Relaxed structures: Ta3Nb3AsP5

In Ta3Nb3AsP5, one Ta atom in 12 (next to 4 As and 2 P) was replaced by Ti, Hf or W. All runs used one cell of 48 atoms, in which the atoms and the lattice relaxed.

Ta3Nb3AsP5 (P1), relaxed in PBEsol (our DFT code):
48
Lattice="-0.0001 6.6839 0.0002 6.6618 -3.3421 0.0041 -1.6761 -1.6714 -16.9895" pbc="T T T"
P -0.009 -1.671 -15.121
P 3.322 -1.671 -15.119
P -0.009 1.671 -15.121
P 3.322 1.671 -15.119
Nb 4.986 -3.342 -14.198
Nb 1.655 0 -14.2
Nb 4.986 0 -14.198
Nb 1.655 3.342 -14.2
P 3.321 -3.343 -12.31
P -0.01 -0.001 -12.312
P 3.321 -0.001 -12.31
P -0.01 3.341 -12.312
Ta 1.655 -1.671 -11.407
Ta 4.986 -1.671 -11.405
Ta 1.655 1.671 -11.407
Ta 4.986 1.671 -11.405
As 4.993 -3.342 -9.429
As 1.662 0 -9.431
As 4.993 0 -9.429
As 1.662 3.342 -9.431
Ta 3.327 -1.671 -8.409
Ta -0.004 1.671 -8.411
Ta 3.327 1.671 -8.409
Ta -0.004 5.013 -8.411
P 1.662 -1.672 -6.542
P 4.992 -1.672 -6.54
P 1.661 1.67 -6.542
P 4.992 1.67 -6.54
Nb -0.005 -0.001 -5.626
Nb 3.326 -0.001 -5.624
Nb -0.005 3.341 -5.626
Nb 3.326 3.341 -5.624
P 3.33 -1.671 -3.738
P -0.001 1.671 -3.74
P 3.33 1.671 -3.738
P -0.001 5.013 -3.74
Nb 1.666 0 -2.818
Nb 4.996 -0.001 -2.816
Nb 1.665 3.342 -2.818
Nb 4.996 3.341 -2.816
P 0 0 -0.932
P 3.331 0 -0.93
P 0 3.342 -0.932
P 3.331 3.342 -0.93
Ta 4.996 -1.671 -0.008
Ta 1.665 1.671 -0.01
Ta 4.996 1.671 -0.008
Ta 1.665 5.013 -0.01

Ta3Nb3AsP5 (P1), relaxed in HSE06 (our DFT code):
48
Lattice="0 6.6507 -0.0008 6.6801 -3.3253 -0.0014 -1.6654 -1.6608 -17.1758" pbc="T T T"
P 0.006 -1.662 -15.293
P 3.346 -1.662 -15.294
P 0.006 1.663 -15.294
P 3.346 1.663 -15.295
Nb 5.017 -3.325 -14.358
Nb 1.677 0 -14.358
Nb 5.017 0 -14.359
Nb 1.677 3.325 -14.358
P 3.347 -3.325 -12.462
P 0.007 0.001 -12.461
P 3.347 0.001 -12.462
P 0.007 3.326 -12.461
Ta 1.677 -1.663 -11.532
Ta 5.018 -1.663 -11.533
Ta 1.678 1.663 -11.532
Ta 5.018 1.663 -11.533
As 5.01 -3.325 -9.542
As 1.67 0.001 -9.542
As 5.01 0.001 -9.542
As 1.67 3.326 -9.542
Ta 3.34 -1.662 -8.507
Ta 0 1.663 -8.507
Ta 3.34 1.663 -8.508
Ta 0 4.988 -8.507
P 1.67 -1.66 -6.614
P 5.01 -1.66 -6.615
P 1.67 1.665 -6.614
P 5.01 1.665 -6.615
Nb 0 0.003 -5.676
Nb 3.34 0.003 -5.677
Nb 0 3.328 -5.676
Nb 3.34 3.328 -5.677
P 3.34 -1.66 -3.777
P -0.001 1.665 -3.777
P 3.34 1.665 -3.778
P -0.001 4.991 -3.777
Nb 1.669 0.003 -2.845
Nb 5.009 0.003 -2.846
Nb 1.669 3.328 -2.845
Nb 5.009 3.328 -2.846
P 0 -0.002 -0.948
P 3.34 -0.002 -0.949
P 0 3.324 -0.949
P 3.34 3.324 -0.949
Ta 5.009 -1.664 -0.011
Ta 1.669 1.661 -0.01
Ta 5.009 1.661 -0.011
Ta 1.669 4.987 -0.011

Ti substituting for Ta (next to 4 As and 2 P) in Ta3Nb3AsP5 (P1), 1 in 12, relaxed in PBEsol (our DFT code):
48
Lattice="0 6.668 0.0031 6.6632 -3.3341 0.0009 -1.672 -1.6748 -17.0056" pbc="T T T"
P -0.006 -1.674 -15.131
P 3.326 -1.674 -15.13
P -0.006 1.66 -15.13
P 3.327 1.66 -15.129
Nb 4.992 -3.342 -14.211
Nb 1.66 -0.008 -14.211
Nb 4.992 -0.008 -14.209
Nb 1.66 3.326 -14.209
P 3.327 -3.338 -12.318
P -0.004 -0.005 -12.317
P 3.327 -0.005 -12.316
P -0.005 3.329 -12.316
Ta 1.662 -1.671 -11.419
Ta 4.989 -1.672 -11.403
Ta 1.662 1.663 -11.403
Ta 4.989 1.662 -11.417
As 5.018 -3.355 -9.433
As 1.644 -0.021 -9.433
As 5.018 0.013 -9.432
As 1.643 3.347 -9.432
Ta 3.342 -1.672 -8.437
Ta -0.001 1.662 -8.426
Ta 3.319 1.662 -8.436
Ti -0.001 4.995 -8.427
P 1.661 -1.67 -6.585
P 5.002 -1.67 -6.555
P 1.659 1.665 -6.555
P 5 1.664 -6.582
Nb -0.002 0 -5.628
Nb 3.33 -0.003 -5.635
Nb -0.002 3.329 -5.626
Nb 3.33 3.331 -5.633
P 3.329 -1.669 -3.747
P -0.001 1.665 -3.741
P 3.332 1.665 -3.745
P -0.001 4.999 -3.741
Nb 1.666 -0.003 -2.817
Nb 4.996 -0.004 -2.816
Nb 1.666 3.331 -2.816
Nb 4.996 3.331 -2.815
P -0.002 0.001 -0.93
P 3.33 0.001 -0.929
P -0.002 3.335 -0.929
P 3.33 3.335 -0.928
Ta 4.996 -1.666 -0.007
Ta 1.664 1.668 -0.007
Ta 4.996 1.668 -0.006
Ta 1.664 5.002 -0.006

Ti substituting for Ta (next to 4 As and 2 P) in Ta3Nb3AsP5 (P1), 1 in 12, relaxed in BEEF-vdW (VASP):
48
Lattice="0 6.7262 0.003 6.7178 -3.3631 0.001 -1.686 -1.6892 -17.2024" pbc="T T T"
P -0.006 -1.688 -15.311
P 3.352 -1.688 -15.31
P -0.006 1.675 -15.31
P 3.353 1.675 -15.308
Nb 5.031 -3.37 -14.377
Nb 1.672 -0.007 -14.377
Nb 5.031 -0.008 -14.376
Nb 1.672 3.356 -14.376
P 3.353 -3.367 -12.467
P -0.005 -0.004 -12.467
P 3.354 -0.004 -12.465
P -0.005 3.358 -12.466
Ta 1.675 -1.686 -11.559
Ta 5.029 1.677 -11.556
Ta 5.028 -1.686 -11.541
Ta 1.675 1.678 -11.542
As 5.059 -3.384 -9.545
As 1.657 -0.021 -9.545
As 5.06 0.014 -9.543
As 1.657 3.377 -9.543
Ta 3.37 -1.687 -8.524
Ta 0 1.676 -8.513
Ta 3.346 1.676 -8.523
Ti 0 5.039 -8.512
P 1.676 -1.684 -6.656
P 5.041 1.678 -6.653
P 5.044 -1.684 -6.627
P 1.673 1.679 -6.627
Nb -0.002 0 -5.687
Nb 3.358 -0.003 -5.694
Nb -0.002 3.357 -5.685
Nb 3.357 3.361 -5.692
P 3.356 -1.683 -3.789
P -0.002 1.679 -3.783
P 3.359 1.68 -3.787
P -0.002 5.043 -3.784
Nb 1.68 -0.003 -2.847
Nb 5.037 -0.004 -2.846
Nb 1.68 3.36 -2.846
Nb 5.037 3.36 -2.844
P -0.002 0.001 -0.943
P 3.357 0.001 -0.942
P -0.002 3.364 -0.942
P 3.357 3.364 -0.94
Ta 5.037 -1.681 -0.007
Ta 1.678 1.683 -0.007
Ta 5.037 1.683 -0.006
Ta 1.678 5.046 -0.006

Ti substituting for Ta (next to 4 As and 2 P) in Ta3Nb3AsP5 (P1), 1 in 12, relaxed in r2SCAN (our DFT code):
48
Lattice="0.0002 6.7006 0.0034 6.6958 -3.3501 0.0013 -1.6817 -1.6839 -17.23" pbc="T T T"
P -0.006 -1.682 -15.336
P 3.341 -1.682 -15.335
P -0.006 1.668 -15.335
P 3.342 1.668 -15.333
Nb 5.016 -3.359 -14.39
Nb 1.667 -0.008 -14.39
Nb 5.016 -0.008 -14.389
Nb 1.668 3.342 -14.389
P 3.343 -3.355 -12.479
P -0.005 -0.006 -12.478
P 3.343 -0.005 -12.477
P -0.005 3.346 -12.477
Ta 1.669 -1.681 -11.562
Ta 5.012 1.671 -11.559
Ta 5.012 -1.681 -11.548
Ta 1.67 1.67 -11.548
As 5.038 -3.368 -9.563
As 1.655 -0.017 -9.562
As 5.039 0.008 -9.56
As 1.654 3.358 -9.561
Ta 3.355 -1.681 -8.548
Ta -0.001 1.669 -8.538
Ta 3.338 1.669 -8.546
Ti -0.001 5.019 -8.54
P 1.671 -1.678 -6.68
P 5.026 -1.678 -6.654
P 1.666 1.672 -6.654
P 5.022 1.672 -6.676
Nb -0.003 0.002 -5.705
Nb 3.345 -0.003 -5.712
Nb -0.003 3.343 -5.702
Nb 3.345 3.348 -5.71
P 3.345 -1.677 -3.8
P -0.002 1.673 -3.793
P 3.348 1.673 -3.798
P -0.002 5.024 -3.795
Nb 1.673 -0.004 -2.847
Nb 5.019 -0.003 -2.846
Nb 1.674 3.347 -2.846
Nb 5.019 3.347 -2.844
P -0.002 0.001 -0.941
P 3.346 0.001 -0.94
P -0.002 3.351 -0.94
P 3.346 3.351 -0.938
Ta 5.019 -1.674 -0.003
Ta 1.671 1.676 -0.003
Ta 5.019 1.677 -0.001
Ta 1.671 5.027 -0.001

Ti substituting for Ta (next to 4 As and 2 P) in Ta3Nb3AsP5 (P1), 1 in 12, relaxed in HSE06 (our DFT code):
48
Lattice="0 6.6619 0.0007 6.6641 -3.3309 0.0019 -1.6717 -1.6673 -17.159" pbc="T T T"
P -0.004 -1.668 -15.267
P 3.327 -1.668 -15.267
P -0.005 1.663 -15.268
P 3.328 1.663 -15.266
Nb 4.995 -3.334 -14.325
Nb 1.663 -0.002 -14.326
Nb 4.995 -0.002 -14.325
Nb 1.663 3.328 -14.325
P 3.328 -3.331 -12.427
P -0.003 -0.001 -12.428
P 3.328 -0.002 -12.426
P -0.003 3.329 -12.428
Ta 1.663 -1.666 -11.509
Ta 4.991 -1.667 -11.495
Ta 1.663 1.664 -11.497
Ta 4.994 1.664 -11.51
As 5.017 -3.348 -9.517
As 1.642 -0.016 -9.517
As 5.017 0.015 -9.516
As 1.642 3.344 -9.517
Ta 3.341 -1.667 -8.511
Ta -0.002 1.664 -8.497
Ta 3.318 1.664 -8.509
Ti -0.004 4.995 -8.503
P 1.66 -1.665 -6.649
P 4.999 -1.665 -6.618
P 1.658 1.666 -6.619
P 5 1.665 -6.648
Nb -0.003 0.006 -5.682
Nb 3.328 0.001 -5.688
Nb -0.003 3.325 -5.681
Nb 3.328 3.331 -5.687
P 3.33 -1.665 -3.79
P 0 1.666 -3.784
P 3.334 1.666 -3.79
P 0 4.997 -3.789
Nb 1.665 -0.001 -2.846
Nb 4.996 0 -2.845
Nb 1.665 3.331 -2.845
Nb 4.996 3.331 -2.845
P 0 0 -0.951
P 0 3.331 -0.95
P 3.332 0 -0.949
P 3.333 3.331 -0.949
Ta 4.997 -1.666 -0.006
Ta 1.663 1.665 -0.006
Ta 4.997 1.665 -0.005
Ta 1.663 4.996 -0.006

Hf substituting for Ta (next to 4 As and 2 P) in Ta3Nb3AsP5 (P1), 1 in 12, relaxed in PBEsol (our DFT code):
48
Lattice="0 6.6764 0.003 6.679 -3.3383 0.001 -1.6762 -1.6768 -17.0545" pbc="T T T"
P -0.006 -1.676 -15.182
P 3.333 -1.676 -15.18
P -0.006 1.663 -15.18
P 3.334 1.663 -15.179
Nb 5.004 -3.346 -14.264
Nb 1.663 -0.007 -14.264
Nb 5.004 -0.008 -14.263
Nb 1.662 3.331 -14.262
P 3.334 -3.343 -12.375
P -0.005 -0.008 -12.369
P 3.335 -0.004 -12.373
P -0.005 3.337 -12.368
Ta 1.666 -1.673 -11.469
Ta 4.995 -1.673 -11.469
Ta 1.671 1.665 -11.469
Ta 5 1.665 -11.465
As 4.99 -3.326 -9.493
As 1.687 0.013 -9.494
As 4.991 -0.021 -9.492
As 1.686 3.318 -9.492
Ta -0.001 1.664 -8.456
Ta 3.332 -1.674 -8.45
Ta 3.344 1.664 -8.449
Hf -0.001 5.002 -8.448
P 5.013 -1.672 -6.57
P 1.664 1.667 -6.57
P 1.69 -1.672 -6.546
P 4.986 1.666 -6.544
Nb -0.002 0.007 -5.624
Nb 3.338 -0.003 -5.623
Nb -0.002 3.326 -5.621
Nb 3.338 3.336 -5.622
P 3.34 -1.671 -3.735
P -0.002 1.667 -3.735
P 3.336 1.667 -3.734
P -0.002 5.005 -3.74
Nb 1.67 -0.005 -2.813
Nb 5.008 -0.002 -2.811
Nb 1.67 3.336 -2.811
Nb 5.007 3.334 -2.81
P -0.002 0.001 -0.928
P 3.338 0.001 -0.926
P -0.002 3.339 -0.926
P 3.338 3.339 -0.925
Ta 5.008 -1.668 -0.007
Ta 1.668 1.67 -0.007
Ta 5.008 1.67 -0.006
Ta 1.668 5.008 -0.006

Hf substituting for Ta (next to 4 As and 2 P) in Ta3Nb3AsP5 (P1), 1 in 12, relaxed in BEEF-vdW (VASP):
48
Lattice="0 6.7346 0.0029 6.734 -3.3673 0.0009 -1.6895 -1.6911 -17.2528" pbc="T T T"
P -0.006 -1.69 -15.363
P 3.36 -1.69 -15.361
P -0.006 1.677 -15.362
P 3.362 1.678 -15.36
Nb 5.045 -3.374 -14.432
Nb 1.676 -0.007 -14.432
Nb 5.045 -0.007 -14.431
Nb 1.676 3.36 -14.43
P 3.362 -3.372 -12.526
P -0.005 -0.007 -12.52
P 3.362 -0.004 -12.524
P -0.005 3.365 -12.518
Ta 1.679 -1.688 -11.609
Ta 5.035 -1.688 -11.608
Ta 1.686 1.68 -11.608
Ta 5.042 1.68 -11.606
As 5.032 -3.354 -9.606
As 1.7 0.014 -9.607
As 5.033 -0.021 -9.604
As 1.7 3.347 -9.605
Ta 3.361 -1.689 -8.538
Ta 0 1.679 -8.543
Ta 3.372 1.679 -8.537
Hf 0 5.046 -8.535
P 1.707 -1.687 -6.619
P 5.055 -1.686 -6.643
P 1.678 1.681 -6.643
P 5.026 1.68 -6.616
Nb -0.001 0.008 -5.684
Nb 3.366 -0.003 -5.683
Nb -0.002 3.354 -5.682
Nb 3.366 3.365 -5.682
P 3.368 -1.686 -3.778
P -0.002 1.681 -3.777
P 3.363 1.682 -3.776
P -0.002 5.049 -3.783
Nb 1.684 -0.005 -2.843
Nb 5.049 -0.002 -2.841
Nb 1.685 3.365 -2.841
Nb 5.049 3.363 -2.84
P -0.002 0.001 -0.941
P 3.365 0.001 -0.939
P -0.002 3.368 -0.939
P 3.365 3.368 -0.938
Ta 5.049 -1.683 -0.008
Ta 1.682 1.685 -0.008
Ta 5.049 1.685 -0.006
Ta 1.682 5.052 -0.006

Hf substituting for Ta (next to 4 As and 2 P) in Ta3Nb3AsP5 (P1), 1 in 12, relaxed in r2SCAN (our DFT code):
48
Lattice="0.0002 6.7095 0.0033 6.7126 -3.3546 0.0011 -1.6852 -1.6858 -17.2738" pbc="T T T"
P -0.006 -1.684 -15.382
P 3.349 -1.684 -15.38
P -0.006 1.67 -15.38
P 3.351 1.671 -15.379
Nb 5.029 -3.363 -14.439
Nb 1.671 -0.008 -14.439
Nb 5.029 -0.008 -14.437
Nb 1.671 3.347 -14.437
P 3.351 -3.36 -12.532
P -0.005 -0.008 -12.525
P 3.352 -0.005 -12.529
P -0.005 3.352 -12.524
Ta 1.673 -1.682 -11.609
Ta 5.019 -1.683 -11.608
Ta 1.68 1.673 -11.608
Ta 5.026 1.673 -11.605
As 5.014 -3.341 -9.618
As 1.696 0.015 -9.618
As 5.015 -0.023 -9.616
As 1.695 3.332 -9.617
Ta 3.349 -1.683 -8.561
Ta -0.001 1.672 -8.565
Ta 3.36 1.672 -8.559
Hf -0.001 5.026 -8.558
P 5.039 -1.68 -6.666
P 1.671 1.675 -6.666
P 1.702 -1.68 -6.644
P 5.008 1.674 -6.641
Nb -0.002 0.009 -5.7
Nb 3.354 -0.003 -5.7
Nb -0.003 3.34 -5.698
Nb 3.354 3.352 -5.698
P 3.357 -1.679 -3.788
P -0.002 1.675 -3.788
P 3.353 1.676 -3.787
P -0.002 5.03 -3.793
Nb 1.678 -0.005 -2.842
Nb 5.032 -0.002 -2.84
Nb 5.032 3.35 -2.839
Nb 1.678 3.353 -2.841
P -0.002 0.001 -0.939
P 3.354 0.001 -0.937
P -0.002 3.355 -0.937
P 3.354 3.355 -0.935
Ta 5.032 -1.676 -0.003
Ta 1.675 1.679 -0.003
Ta 5.032 1.679 -0.001
Ta 1.676 5.033 -0.002

Hf substituting for Ta (next to 4 As and 2 P) in Ta3Nb3AsP5 (P1), 1 in 12, relaxed in HSE06 (our DFT code):
48
Lattice="0.0001 6.6739 0.0008 6.6794 -3.3368 0.0019 -1.6758 -1.6704 -17.2104" pbc="T T T"
P -0.004 -1.67 -15.32
P 3.334 -1.671 -15.319
P -0.004 1.665 -15.32
P 3.336 1.667 -15.318
Nb 5.008 -3.34 -14.381
Nb 1.666 -0.002 -14.382
Nb 5.008 -0.002 -14.38
Nb 1.665 3.334 -14.381
P 3.336 -3.338 -12.486
P -0.003 -0.004 -12.481
P 3.336 -0.002 -12.485
P -0.003 3.338 -12.481
Ta 1.667 -1.669 -11.561
Ta 4.996 -1.669 -11.562
Ta 1.673 1.667 -11.564
Ta 5.005 1.668 -11.561
As 4.987 -3.32 -9.579
As 1.686 0.019 -9.58
As 4.988 -0.02 -9.579
As 1.686 3.316 -9.579
Ta 3.331 -1.67 -8.526
Ta -0.003 1.667 -8.53
Ta 3.342 1.667 -8.524
Hf -0.004 5.004 -8.523
P 1.693 -1.669 -6.61
P 5.01 -1.668 -6.632
P 1.661 1.668 -6.634
P 4.981 1.668 -6.607
Nb -0.004 0.014 -5.679
Nb 3.335 0 -5.676
Nb -0.004 3.323 -5.678
Nb 3.335 3.337 -5.675
P 3.342 -1.669 -3.78
P 0 1.668 -3.78
P 3.338 1.669 -3.78
P 0 5.006 -3.789
Nb 1.669 -0.002 -2.843
Nb 5.008 0.001 -2.842
Nb 1.669 3.338 -2.842
Nb 5.008 3.335 -2.842
P 0 -0.001 -0.948
P 3.34 0 -0.946
P 0 3.338 -0.948
P 3.341 3.337 -0.946
Ta 5.009 -1.668 -0.005
Ta 1.666 1.668 -0.006
Ta 5.009 1.669 -0.004
Ta 1.667 5.006 -0.006

W substituting for Ta (next to 4 As and 2 P) in Ta3Nb3AsP5 (P1), 1 in 12, relaxed in PBEsol (our DFT code):
48
Lattice="-0.0001 6.6728 -0.0001 6.6469 -3.3365 -0.0012 -1.6586 -1.668 -17" pbc="T T T"
P 0.002 -1.668 -15.134
P 3.326 -1.668 -15.133
P 0.002 1.669 -15.133
P 3.325 1.668 -15.134
Nb 4.987 -3.336 -14.204
Nb 1.664 0 -14.203
Nb 4.987 0.001 -14.204
Nb 1.664 3.337 -14.203
P 3.327 -3.337 -12.317
P 0.002 -0.002 -12.32
P 3.327 0 -12.317
P 0.003 3.338 -12.32
Ta 1.666 -1.668 -11.405
Ta 4.997 -1.668 -11.406
Ta 1.658 1.668 -11.406
Ta 4.989 1.669 -11.405
As 4.998 -3.349 -9.424
As 1.649 -0.012 -9.424
As 4.998 0.013 -9.424
As 1.649 3.349 -9.425
Ta 3.331 -1.668 -8.407
Ta 0.001 1.668 -8.406
Ta 3.316 1.669 -8.407
W 0.001 5.005 -8.403
P 1.648 -1.668 -6.562
P 5.001 1.668 -6.563
P 4.986 -1.669 -6.545
P 1.663 1.668 -6.545
Nb 0.002 -0.009 -5.646
Nb 3.326 0 -5.648
Nb 0.002 3.345 -5.646
Nb 3.326 3.337 -5.649
P 3.321 -1.668 -3.752
P 0 1.669 -3.751
P 3.324 1.668 -3.752
P 0 5.005 -3.743
Nb 1.661 0.001 -2.826
Nb 4.986 -0.001 -2.827
Nb 1.661 3.335 -2.827
Nb 4.987 3.338 -2.827
P 0.001 0 -0.939
P 3.324 -0.001 -0.94
P 0.001 3.336 -0.939
P 3.324 3.336 -0.941
Ta 4.986 -1.668 -0.018
Ta 1.663 1.668 -0.019
Ta 4.986 1.668 -0.019
Ta 1.663 5.004 -0.018

W substituting for Ta (next to 4 As and 2 P) in Ta3Nb3AsP5 (P1), 1 in 12, relaxed in BEEF-vdW (VASP):
48
Lattice="-0.0002 6.7336 -0.0006 6.7016 -3.3669 -0.0013 -1.6713 -1.6819 -17.1862" pbc="T T T"
P 0.003 -1.682 -15.304
P 3.354 -1.682 -15.304
P 0.003 1.685 -15.303
P 3.353 1.685 -15.304
Nb 5.029 -3.365 -14.363
Nb 1.678 0.002 -14.362
Nb 5.029 0.002 -14.363
Nb 1.678 3.369 -14.363
P 3.355 -3.366 -12.458
P 0.003 -0.002 -12.461
P 3.355 0.001 -12.458
P 0.003 3.369 -12.461
Ta 1.682 -1.683 -11.537
Ta 5.039 -1.683 -11.539
Ta 1.672 1.684 -11.54
Ta 5.029 1.684 -11.538
As 5.039 -3.379 -9.529
As 1.663 -0.012 -9.529
As 5.039 0.014 -9.529
As 1.663 3.38 -9.53
Ta 3.359 -1.683 -8.488
Ta 0.001 1.685 -8.489
Ta 3.343 1.685 -8.488
W 0.001 5.051 -8.485
P 1.661 -1.683 -6.629
P 5.028 -1.684 -6.613
P 1.676 1.683 -6.613
P 5.043 1.683 -6.63
Nb 0.002 -0.009 -5.701
Nb 3.354 0 -5.704
Nb 0.002 3.376 -5.701
Nb 3.354 3.367 -5.705
P 3.348 -1.683 -3.792
P 0 1.684 -3.791
P 3.352 1.684 -3.792
P 0 5.051 -3.783
Nb 1.674 0.002 -2.855
Nb 5.027 -0.001 -2.856
Nb 1.675 3.366 -2.856
Nb 5.028 3.369 -2.857
P 0.001 0 -0.951
P 3.351 -0.001 -0.952
P 0.001 3.367 -0.951
P 3.351 3.367 -0.953
Ta 5.027 -1.684 -0.018
Ta 1.677 1.683 -0.018
Ta 5.028 1.683 -0.019
Ta 1.677 5.05 -0.019

W substituting for Ta (next to 4 As and 2 P) in Ta3Nb3AsP5 (P1), 1 in 12, relaxed in r2SCAN (our DFT code):
48
Lattice="-0.0001 6.7109 -0.0009 6.6804 -3.3555 -0.0013 -1.6655 -1.6753 -17.1908" pbc="T T T"
P 0.003 -1.676 -15.308
P 3.344 -1.676 -15.308
P 0.003 1.68 -15.307
P 3.343 1.68 -15.308
Nb 5.014 -3.353 -14.358
Nb 1.673 0.003 -14.357
Nb 5.013 0.003 -14.358
Nb 1.674 3.358 -14.358
P 3.345 -3.354 -12.451
P 0.003 -0.001 -12.453
P 3.345 0.001 -12.451
P 0.004 3.358 -12.454
Ta 1.677 -1.677 -11.527
Ta 5.024 -1.677 -11.529
Ta 1.667 1.679 -11.53
Ta 5.013 1.679 -11.528
As 5.024 -3.367 -9.531
As 1.657 -0.012 -9.531
As 5.024 0.015 -9.531
As 1.657 3.37 -9.532
Ta 3.348 -1.676 -8.502
Ta 0.001 1.679 -8.504
Ta 3.333 1.68 -8.502
W 0.001 5.035 -8.5
P 1.655 -1.677 -6.648
P 5.012 -1.677 -6.632
P 1.671 1.678 -6.632
P 5.029 1.678 -6.649
Nb 0.003 -0.01 -5.71
Nb 3.344 0 -5.715
Nb 0.003 3.366 -5.711
Nb 3.344 3.356 -5.715
P 3.338 -1.677 -3.801
P 0 1.679 -3.798
P 3.342 1.678 -3.801
P -0.001 5.034 -3.791
Nb 1.669 0.002 -2.855
Nb 5.011 0 -2.856
Nb 1.669 3.355 -2.856
Nb 5.012 3.358 -2.856
P 3.341 3.355 -0.95
P 0 0 -0.948
P 3.341 -0.001 -0.949
P 0 3.355 -0.948
Ta 5.012 -1.678 -0.013
Ta 1.672 1.677 -0.013
Ta 5.012 1.677 -0.014
Ta 1.671 5.033 -0.014

W substituting for Ta (next to 4 As and 2 P) in Ta3Nb3AsP5 (P1), 1 in 12, relaxed in HSE06 (our DFT code):
48
Lattice="0.0001 6.6928 -0.0015 6.6377 -3.3463 -0.0021 -1.6521 -1.6694 -17.0953" pbc="T T T"
P 0.007 -1.671 -15.216
P 3.326 -1.671 -15.216
P 0.007 1.676 -15.216
P 3.324 1.676 -15.217
Nb 4.985 -3.344 -14.275
Nb 1.666 0.003 -14.274
Nb 4.985 0.003 -14.276
Nb 1.666 3.349 -14.276
P 3.325 -3.344 -12.383
P 0.007 0 -12.384
P 3.325 0.001 -12.383
P 0.006 3.35 -12.385
Ta 1.67 -1.672 -11.46
Ta 4.992 -1.672 -11.464
Ta 1.658 1.675 -11.463
Ta 4.984 1.675 -11.462
As 4.994 -3.358 -9.474
As 1.647 -0.011 -9.474
As 4.995 0.016 -9.475
As 1.646 3.361 -9.475
Ta 3.327 -1.671 -8.455
Ta 0.003 1.675 -8.457
Ta 3.313 1.675 -8.457
W 0.001 5.022 -8.456
P 1.645 -1.671 -6.602
P 4.98 -1.671 -6.585
P 1.66 1.676 -6.583
P 4.998 1.676 -6.604
Nb 0.002 -0.007 -5.682
Nb 3.322 0.004 -5.687
Nb 3.323 3.348 -5.688
Nb 0.002 3.359 -5.682
P 3.318 -1.67 -3.785
P 0.002 1.676 -3.783
P 3.323 1.675 -3.786
P 0.002 5.022 -3.776
Nb 1.658 0.005 -2.85
Nb 4.98 0.001 -2.852
Nb 1.659 3.348 -2.851
Nb 4.98 3.352 -2.852
P 0.001 -0.001 -0.951
P 3.321 -0.002 -0.952
P 0.002 3.345 -0.952
P 3.321 3.346 -0.954
Ta 4.98 -1.674 -0.015
Ta 1.661 1.672 -0.016
Ta 4.98 1.672 -0.016
Ta 1.661 5.018 -0.017
